Relaxed structures: ZnGeAs2

In ZnGeAs2, one Ge atom in 10 was replaced by Si, Ga or In. All runs used one cell of 40 atoms, in which the atoms and the lattice relaxed.

ZnGeAs2 (I-42d), relaxed in PBEsol:
{"group": "I-42d", "cell": {"a": 5.653, "c": 11.182}, "sites": [["As", "8d", 0.2489, 0.25, 0.125], ["Ge", "4b", 0, 0, 0.5], ["Zn", "4a", 0, 0, 0]]}

ZnGeAs2 (I-42d), relaxed in r2SCAN+D3(BJ):
{"group": "I-42d", "cell": {"a": 5.641, "c": 11.138}, "sites": [["As", "8d", 0.2492, 0.25, 0.625], ["Ge", "4b", 0, 0, 0.5], ["Zn", "4a", 0, 0, 0]]}

ZnGeAs2 (I-42d), relaxed in HISS:
{"group": "I-42d", "cell": {"a": 5.66, "c": 11.137}, "sites": [["As", "8d", 0.2453, 0.25, 0.625], ["Ge", "4b", 0, 0, 0.5], ["Zn", "4a", 0, 0, 0]]}

Si substituting for Ge in ZnGeAs2 (I-42d), 1 in 10, relaxed in r2SCAN:
{"group": "I-4", "cell": {"a": 12.667, "c": 11.17}, "sites": [["As", "8g", 0.0493, 0.1459, 0.621], ["As", "8g", 0.0501, 0.1501, 0.1255], ["As", "8g", 0.0502, 0.6502, 0.8743], ["As", "8g", 0.0504, 0.65, 0.3754], ["As", "8g", 0.2486, 0.2491, 0.8744], ["Ge", "2d", 0, 0.5, 0.75], ["Ge", "8g", 0.0993, 0.8008, 0.2513], ["Ge", "8g", 0.0994, 0.2998, 0.9999], ["Si", "2b", 0, 0, 0.5], ["Zn", "2a", 0, 0, 0], ["Zn", "2c", 0, 0.5, 0.25], ["Zn", "8g", 0.0995, 0.8003, 0.7482], ["Zn", "8g", 0.1002, 0.2995, 0.4998]]}

Si substituting for Ge in ZnGeAs2 (I-42d), 1 in 10, relaxed in PBEsol:
{"group": "I-4", "cell": {"a": 12.625, "c": 11.154}, "sites": [["As", "8g", 0.0489, 0.1468, 0.6209], ["As", "8g", 0.0494, 0.6495, 0.3754], ["As", "8g", 0.0506, 0.1492, 0.1255], ["As", "8g", 0.0512, 0.6507, 0.8743], ["As", "8g", 0.2494, 0.2495, 0.8744], ["Ge", "2d", 0, 0.5, 0.75], ["Ge", "8g", 0.0993, 0.8008, 0.2514], ["Ge", "8g", 0.0993, 0.2998, 0.9999], ["Si", "2b", 0, 0, 0.5], ["Zn", "2a", 0, 0, 0], ["Zn", "2c", 0, 0.5, 0.25], ["Zn", "8g", 0.0994, 0.8003, 0.7481], ["Zn", "8g", 0.1003, 0.2994, 0.4998]]}

Si substituting for Ge in ZnGeAs2 (I-42d), 1 in 10, relaxed in r2SCAN+D3(BJ):
{"group": "I-4", "cell": {"a": 12.6, "c": 11.11}, "sites": [["As", "8g", 0.0493, 0.1461, 0.621], ["As", "8g", 0.0501, 0.15, 0.1255], ["As", "8g", 0.0503, 0.6499, 0.3754], ["As", "8g", 0.0503, 0.6503, 0.8743], ["As", "8g", 0.2487, 0.2491, 0.8744], ["Ge", "2d", 0, 0.5, 0.75], ["Ge", "8g", 0.0993, 0.8007, 0.2513], ["Ge", "8g", 0.0994, 0.2998, 0.9999], ["Si", "2b", 0, 0, 0.5], ["Zn", "2a", 0, 0, 0], ["Zn", "2c", 0, 0.5, 0.25], ["Zn", "8g", 0.0995, 0.8003, 0.7481], ["Zn", "8g", 0.1003, 0.2995, 0.4999]]}

Si substituting for Ge in ZnGeAs2 (I-42d), 1 in 10, relaxed in HISS:
{"group": "I-4", "cell": {"a": 12.644, "c": 11.11}, "sites": [["As", "8g", 0.0487, 0.6495, 0.8744], ["As", "8g", 0.0493, 0.1516, 0.1255], ["As", "8g", 0.0501, 0.1448, 0.6213], ["As", "8g", 0.0518, 0.6507, 0.3753], ["As", "8g", 0.2473, 0.2485, 0.8744], ["Ge", "2d", 0, 0.5, 0.75], ["Ge", "8g", 0.0994, 0.8007, 0.2513], ["Ge", "8g", 0.0995, 0.2998, 0.9999], ["Si", "2b", 0, 0, 0.5], ["Zn", "2a", 0, 0, 0], ["Zn", "2c", 0, 0.5, 0.25], ["Zn", "8g", 0.0995, 0.8004, 0.7483], ["Zn", "8g", 0.1002, 0.2995, 0.4998]]}

Ga substituting for Ge in ZnGeAs2 (I-42d), 1 in 10, relaxed in r2SCAN:
{"group": "I-4", "cell": {"a": 12.67, "c": 11.198}, "sites": [["As", "8g", 0.0493, 0.6496, 0.8761], ["As", "8g", 0.0496, 0.1502, 0.1256], ["As", "8g", 0.0503, 0.6508, 0.3744], ["As", "8g", 0.0504, 0.1493, 0.6255], ["As", "8g", 0.2485, 0.2493, 0.376], ["Ga", "2b", 0, 0, 0.5], ["Ge", "2d", 0, 0.5, 0.75], ["Ge", "8g", 0.1009, 0.2999, 0.0005], ["Ge", "8g", 0.1019, 0.801, 0.2498], ["Zn", "2a", 0, 0, 0], ["Zn", "2c", 0, 0.5, 0.25], ["Zn", "8g", 0.0982, 0.7995, 0.7498], ["Zn", "8g", 0.0987, 0.299, 0.5021]]}

Ga substituting for Ge in ZnGeAs2 (I-42d), 1 in 10, relaxed in PBEsol:
{"group": "I-4", "cell": {"a": 12.629, "c": 11.182}, "sites": [["As", "8g", 0.0494, 0.6503, 0.3743], ["As", "8g", 0.0498, 0.15, 0.6252], ["As", "8g", 0.0501, 0.65, 0.8762], ["As", "8g", 0.0501, 0.1493, 0.1257], ["As", "8g", 0.2475, 0.2489, 0.376], ["Ga", "2b", 0, 0, 0.5], ["Ge", "2d", 0, 0.5, 0.75], ["Ge", "8g", 0.101, 0.2999, 0.0005], ["Ge", "8g", 0.1019, 0.801, 0.2497], ["Zn", "2a", 0, 0, 0], ["Zn", "2c", 0, 0.5, 0.25], ["Zn", "8g", 0.0982, 0.7993, 0.7499], ["Zn", "8g", 0.0986, 0.2992, 0.5021]]}

Ga substituting for Ge in ZnGeAs2 (I-42d), 1 in 10, relaxed in r2SCAN+D3(BJ):
{"group": "I-4", "cell": {"a": 12.602, "c": 11.139}, "sites": [["As", "8g", 0.0494, 0.6496, 0.8761], ["As", "8g", 0.0497, 0.1501, 0.1256], ["As", "8g", 0.0502, 0.6507, 0.3744], ["As", "8g", 0.0503, 0.1494, 0.6254], ["As", "8g", 0.2484, 0.2492, 0.376], ["Ga", "2b", 0, 0, 0.5], ["Ge", "2d", 0, 0.5, 0.75], ["Ge", "8g", 0.1009, 0.2999, 0.0005], ["Ge", "8g", 0.1019, 0.801, 0.2497], ["Zn", "2a", 0, 0, 0], ["Zn", "2c", 0, 0.5, 0.25], ["Zn", "8g", 0.0982, 0.7994, 0.7499], ["Zn", "8g", 0.0987, 0.2991, 0.5021]]}

In substituting for Ge in ZnGeAs2 (I-42d), 1 in 10, relaxed in r2SCAN:
{"group": "I-4", "cell": {"a": 12.709, "c": 11.264}, "sites": [["As", "8g", 0.048, 0.6485, 0.8778], ["As", "8g", 0.049, 0.1508, 0.1246], ["As", "8g", 0.0508, 0.6511, 0.3736], ["As", "8g", 0.053, 0.1572, 0.6344], ["As", "8g", 0.2462, 0.2477, 0.3777], ["Ge", "2d", 0, 0.5, 0.75], ["Ge", "8g", 0.1021, 0.3001, 0.0007], ["Ge", "8g", 0.1035, 0.7989, 0.2465], ["In", "2b", 0, 0, 0.5], ["Zn", "2a", 0, 0, 0], ["Zn", "2c", 0, 0.5, 0.25], ["Zn", "8g", 0.0976, 0.3005, 0.5021], ["Zn", "8g", 0.0995, 0.7983, 0.7538]]}

In substituting for Ge in ZnGeAs2 (I-42d), 1 in 10, relaxed in PBEsol:
{"group": "I-4", "cell": {"a": 12.665, "c": 11.243}, "sites": [["As", "8g", 0.0489, 0.6489, 0.8779], ["As", "8g", 0.0494, 0.1498, 0.1247], ["As", "8g", 0.0501, 0.6507, 0.3735], ["As", "8g", 0.0521, 0.1579, 0.634], ["As", "8g", 0.2452, 0.2474, 0.3777], ["Ge", "2d", 0, 0.5, 0.75], ["Ge", "8g", 0.1022, 0.3, 0.0007], ["Ge", "8g", 0.1035, 0.799, 0.2465], ["In", "2b", 0, 0, 0.5], ["Zn", "2a", 0, 0, 0], ["Zn", "2c", 0, 0.5, 0.25], ["Zn", "8g", 0.0974, 0.3007, 0.5019], ["Zn", "8g", 0.0998, 0.7981, 0.7539]]}

In substituting for Ge in ZnGeAs2 (I-42d), 1 in 10, relaxed in r2SCAN+D3(BJ):
{"group": "I-4", "cell": {"a": 12.64, "c": 11.204}, "sites": [["As", "8g", 0.0481, 0.6485, 0.8779], ["As", "8g", 0.049, 0.1507, 0.1245], ["As", "8g", 0.0507, 0.651, 0.3735], ["As", "8g", 0.0528, 0.1574, 0.6345], ["As", "8g", 0.246, 0.2476, 0.3778], ["Ge", "2d", 0, 0.5, 0.75], ["Ge", "8g", 0.1021, 0.3001, 0.0007], ["Ge", "8g", 0.1035, 0.7989, 0.2464], ["In", "2b", 0, 0, 0.5], ["Zn", "2a", 0, 0, 0], ["Zn", "2c", 0, 0.5, 0.25], ["Zn", "8g", 0.0975, 0.3005, 0.502], ["Zn", "8g", 0.0997, 0.7982, 0.754]]}
